Relaxed structures: TaCu3Zn2

In TaCu3Zn2, one Ta atom in 4 was replaced by Ti, Sn or Hf. All runs used one cell of 24 atoms, in which the atoms and the lattice relaxed.

TaCu3Zn2 (P4/mmm), relaxed in vdW-DF3-opt2 (Quantum ESPRESSO):
{"group": "P4/mmm", "cell": {"a": 2.819, "c": 10.04}, "sites": [["Cu", "1d", 0.5, 0.5, 0.5], ["Cu", "2h", 0.5, 0.5, 0.1853], ["Ta", "1a", 0, 0, 0], ["Zn", "2g", 0, 0, 0.3409]]}

TaCu3Zn2 (P4/mmm), relaxed in HSE06 (our DFT code):
{"group": "P4/mmm", "cell": {"a": 2.837, "c": 10.166}, "sites": [["Cu", "1d", 0.5, 0.5, 0.5], ["Cu", "2h", 0.5, 0.5, 0.1847], ["Ta", "1a", 0, 0, 0], ["Zn", "2g", 0, 0, 0.3398]]}

Ti substituting for Ta in TaCu3Zn2 (P4/mmm), 1 in 4, relaxed in r2SCAN (our DFT code):
{"group": "I4/mmm", "cell": {"a": 5.626, "c": 19.949}, "sites": [["Cu", "8f", 0.25, 0.25, 0.25], ["Cu", "16m", 0.2486, 0.2486, 0.093], ["Ta", "2b", 0, 0, 0.5], ["Ta", "4c", 0, 0.5, 0], ["Ti", "2a", 0, 0, 0], ["Zn", "4e", 0, 0, 0.1708], ["Zn", "4e", 0, 0, 0.3298], ["Zn", "8g", 0, 0.5, 0.1704]]}

Ti substituting for Ta in TaCu3Zn2 (P4/mmm), 1 in 4, relaxed in PBEsol (our DFT code):
{"group": "I4/mmm", "cell": {"a": 5.59, "c": 19.947}, "sites": [["Cu", "8f", 0.25, 0.25, 0.25], ["Cu", "16m", 0.2485, 0.2485, 0.0925], ["Ta", "2b", 0, 0, 0.5], ["Ta", "4c", 0, 0.5, 0], ["Ti", "2a", 0, 0, 0], ["Zn", "4e", 0, 0, 0.1707], ["Zn", "4e", 0, 0, 0.3299], ["Zn", "8g", 0, 0.5, 0.1703]]}

Ti substituting for Ta in TaCu3Zn2 (P4/mmm), 1 in 4, relaxed in vdW-DF3-opt2 (Quantum ESPRESSO):
{"group": "I4/mmm", "cell": {"a": 5.622, "c": 20.096}, "sites": [["Cu", "8f", 0.25, 0.25, 0.25], ["Cu", "16m", 0.2483, 0.2483, 0.092], ["Ta", "2b", 0, 0, 0.5], ["Ta", "4c", 0, 0.5, 0], ["Ti", "2a", 0, 0, 0], ["Zn", "4e", 0, 0, 0.1704], ["Zn", "4e", 0, 0, 0.3302], ["Zn", "8g", 0, 0.5, 0.17]]}

Ti substituting for Ta in TaCu3Zn2 (P4/mmm), 1 in 4, relaxed in r2SCAN+SOC (our DFT code):
{"group": "I4/mmm", "cell": {"a": 5.627, "c": 19.939}, "sites": [["Cu", "8f", 0.25, 0.25, 0.25], ["Cu", "16m", 0.2486, 0.2486, 0.093], ["Ta", "2b", 0, 0, 0.5], ["Ta", "4c", 0, 0.5, 0], ["Ti", "2a", 0, 0, 0], ["Zn", "4e", 0, 0, 0.1707], ["Zn", "4e", 0, 0, 0.3298], ["Zn", "8g", 0, 0.5, 0.1704]]}

Ti substituting for Ta in TaCu3Zn2 (P4/mmm), 1 in 4, relaxed in HSE06 (our DFT code):
{"group": "I4/mmm", "cell": {"a": 5.668, "c": 20.331}, "sites": [["Cu", "8f", 0.25, 0.25, 0.25], ["Cu", "16m", 0.2486, 0.2486, 0.0917], ["Ta", "2b", 0, 0, 0.5], ["Ta", "4c", 0, 0.5, 0], ["Ti", "2a", 0, 0, 0], ["Zn", "4e", 0, 0, 0.1697], ["Zn", "4e", 0, 0, 0.3308], ["Zn", "8g", 0, 0.5, 0.1693]]}

Sn substituting for Ta in TaCu3Zn2 (P4/mmm), 1 in 4, relaxed in r2SCAN (our DFT code):
{"group": "I4/mmm", "cell": {"a": 5.731, "c": 19.498}, "sites": [["Cu", "8f", 0.25, 0.25, 0.25], ["Cu", "16m", 0.2451, 0.2451, 0.4043], ["Sn", "2a", 0, 0, 0], ["Ta", "2b", 0, 0, 0.5], ["Ta", "4c", 0, 0.5, 0], ["Zn", "4e", 0, 0, 0.1728], ["Zn", "4e", 0, 0, 0.3268], ["Zn", "8g", 0, 0.5, 0.1713]]}

Sn substituting for Ta in TaCu3Zn2 (P4/mmm), 1 in 4, relaxed in PBEsol (our DFT code):
{"group": "I4/mmm", "cell": {"a": 5.7, "c": 19.476}, "sites": [["Cu", "8f", 0.25, 0.25, 0.25], ["Cu", "16m", 0.2445, 0.2445, 0.4046], ["Sn", "2a", 0, 0, 0], ["Ta", "2b", 0, 0, 0.5], ["Ta", "4c", 0, 0.5, 0], ["Zn", "4e", 0, 0, 0.1723], ["Zn", "4e", 0, 0, 0.3265], ["Zn", "8g", 0, 0.5, 0.1712]]}

Sn substituting for Ta in TaCu3Zn2 (P4/mmm), 1 in 4, relaxed in vdW-DF3-opt2 (Quantum ESPRESSO):
{"group": "I4/mmm", "cell": {"a": 5.731, "c": 19.649}, "sites": [["Cu", "8f", 0.25, 0.25, 0.25], ["Cu", "16m", 0.2437, 0.2437, 0.4049], ["Sn", "2a", 0, 0, 0], ["Ta", "2b", 0, 0, 0.5], ["Ta", "4c", 0, 0.5, 0], ["Zn", "4e", 0, 0, 0.1718], ["Zn", "4e", 0, 0, 0.3263], ["Zn", "8g", 0, 0.5, 0.1709]]}

Sn substituting for Ta in TaCu3Zn2 (P4/mmm), 1 in 4, relaxed in r2SCAN+SOC (our DFT code):
{"group": "I4/mmm", "cell": {"a": 5.732, "c": 19.485}, "sites": [["Cu", "8f", 0.25, 0.25, 0.25], ["Cu", "16m", 0.245, 0.245, 0.4043], ["Sn", "2a", 0, 0, 0], ["Ta", "2b", 0, 0, 0.5], ["Ta", "4c", 0, 0.5, 0], ["Zn", "4e", 0, 0, 0.1728], ["Zn", "4e", 0, 0, 0.3268], ["Zn", "8g", 0, 0.5, 0.1713]]}

Sn substituting for Ta in TaCu3Zn2 (P4/mmm), 1 in 4, relaxed in HSE06 (our DFT code):
{"group": "I4/mmm", "cell": {"a": 5.77, "c": 19.851}, "sites": [["Cu", "8f", 0.25, 0.25, 0.25], ["Cu", "16m", 0.2449, 0.2449, 0.4055], ["Sn", "2a", 0, 0, 0], ["Ta", "2b", 0, 0, 0.5], ["Ta", "4c", 0, 0.5, 0], ["Zn", "4e", 0, 0, 0.172], ["Zn", "4e", 0, 0, 0.3276], ["Zn", "8g", 0, 0.5, 0.1705]]}

Hf substituting for Ta in TaCu3Zn2 (P4/mmm), 1 in 4, relaxed in r2SCAN (our DFT code):
{"group": "I4/mmm", "cell": {"a": 5.689, "c": 19.804}, "sites": [["Cu", "8f", 0.25, 0.25, 0.25], ["Cu", "16m", 0.2457, 0.2457, 0.4051], ["Hf", "2a", 0, 0, 0], ["Ta", "2b", 0, 0, 0.5], ["Ta", "4c", 0, 0.5, 0], ["Zn", "4e", 0, 0, 0.1699], ["Zn", "4e", 0, 0, 0.3269], ["Zn", "8g", 0, 0.5, 0.1711]]}

Hf substituting for Ta in TaCu3Zn2 (P4/mmm), 1 in 4, relaxed in PBEsol (our DFT code):
{"group": "I4/mmm", "cell": {"a": 5.65, "c": 19.813}, "sites": [["Cu", "8f", 0.25, 0.25, 0.25], ["Cu", "16m", 0.2457, 0.2457, 0.4056], ["Hf", "2a", 0, 0, 0], ["Ta", "2b", 0, 0, 0.5], ["Ta", "4c", 0, 0.5, 0], ["Zn", "4e", 0, 0, 0.1697], ["Zn", "4e", 0, 0, 0.3271], ["Zn", "8g", 0, 0.5, 0.171]]}

Hf substituting for Ta in TaCu3Zn2 (P4/mmm), 1 in 4, relaxed in vdW-DF3-opt2 (Quantum ESPRESSO):
{"group": "I4/mmm", "cell": {"a": 5.681, "c": 19.97}, "sites": [["Cu", "8f", 0.25, 0.25, 0.25], ["Cu", "16m", 0.2459, 0.2459, 0.4062], ["Hf", "2a", 0, 0, 0], ["Ta", "2b", 0, 0, 0.5], ["Ta", "4c", 0, 0.5, 0], ["Zn", "4e", 0, 0, 0.1693], ["Zn", "4e", 0, 0, 0.3274], ["Zn", "8g", 0, 0.5, 0.1707]]}

Hf substituting for Ta in TaCu3Zn2 (P4/mmm), 1 in 4, relaxed in r2SCAN+SOC (our DFT code):
{"group": "I4/mmm", "cell": {"a": 5.69, "c": 19.789}, "sites": [["Cu", "8f", 0.25, 0.25, 0.25], ["Cu", "16m", 0.2457, 0.2457, 0.4051], ["Hf", "2a", 0, 0, 0], ["Ta", "2b", 0, 0, 0.5], ["Ta", "4c", 0, 0.5, 0], ["Zn", "4e", 0, 0, 0.1698], ["Zn", "4e", 0, 0, 0.327], ["Zn", "8g", 0, 0.5, 0.1711]]}

Hf substituting for Ta in TaCu3Zn2 (P4/mmm), 1 in 4, relaxed in HSE06 (our DFT code):
{"group": "I4/mmm", "cell": {"a": 5.735, "c": 20.191}, "sites": [["Cu", "8f", 0.25, 0.25, 0.25], ["Cu", "16m", 0.2454, 0.2454, 0.4064], ["Hf", "2a", 0, 0, 0], ["Ta", "2b", 0, 0, 0.5], ["Ta", "4c", 0, 0.5, 0], ["Zn", "4e", 0, 0, 0.1687], ["Zn", "4e", 0, 0, 0.3279], ["Zn", "8g", 0, 0.5, 0.1699]]}
